AgCu2MnSe4 (I-42m)

The starting structure is a calculated one from the Alexandria database (agm004872629).

Method
The geometry is from PBEsol (our DFT code, 420 eV cutoff) under symmetry constraints. Values from the machine-learned potential SevenNet-0 follow a separate relaxation.

Computing times, on virtual CPUs of a shared AMD EPYC server
Method | k-points | One run
PBEsol (our DFT code) | 8×8×8 | 96 s on 2 CPUs
r2SCAN (VASP) | 8×8×8 | not given
HSE06 (our DFT code) | 5×5×5 | 90 s on 8 CPUs
HSE12 (VASP) | 5×5×5 | not given
SevenNet-0 | n/a | under 1 s on 1 CPU
PBEsol+DMFT (w2dynamics) | 6×6×6 | not given
One run is the wall time to compute the 8-atom cell from scratch, at fixed geometry with those k-points, plus any analysis of its bands, orbitals and charges, which differs between methods. DMFT's k-points and times are for primitive cells, which can have fewer atoms, and one run covers its bands and all the iterations of its loop.

The formation energy's elemental references include antiferromagnetic fcc Mn. The density of states is a broadened average over interpolated bands, and can be 20% or more from the value at the Fermi level itself. Bulk AgCu2MnSe4 was computed with parallel spins. At its relaxed geometry under PBEsol, the lower of two antiparallel starts ends about 50 meV per magnetic atom higher, and no other order was tried.

Structure
data_AgCu2MnSe4
_symmetry_space_group_name_H-M 'I-42m'
_symmetry_Int_Tables_number 121
_cell_length_a 5.619
_cell_length_b 5.619
_cell_length_c 10.674
_cell_angle_alpha 90
_cell_angle_beta 90
_cell_angle_gamma 90
loop_
_atom_site_label
_atom_site_fract_x
_atom_site_fract_y
_atom_site_fract_z
Mn1 0 0 0.5
Cu1 0 0.5 0.25
Se1 0.2722 0.2722 0.1318
Ag1 0 0 0

Properties
Property | PBEsol | SevenNet-0
Formation energy (eV/atom) | −0.150 | −0.207
Bulk modulus (GPa) | 70 | 51
Density of states within 0.4 eV of E_F (states/eV per atom) | 0.52 | n/a
Shear modulus (GPa) | 12 | 13

Stability
At 0 K, PBEsol finds no imaginary vibration at the zone centre.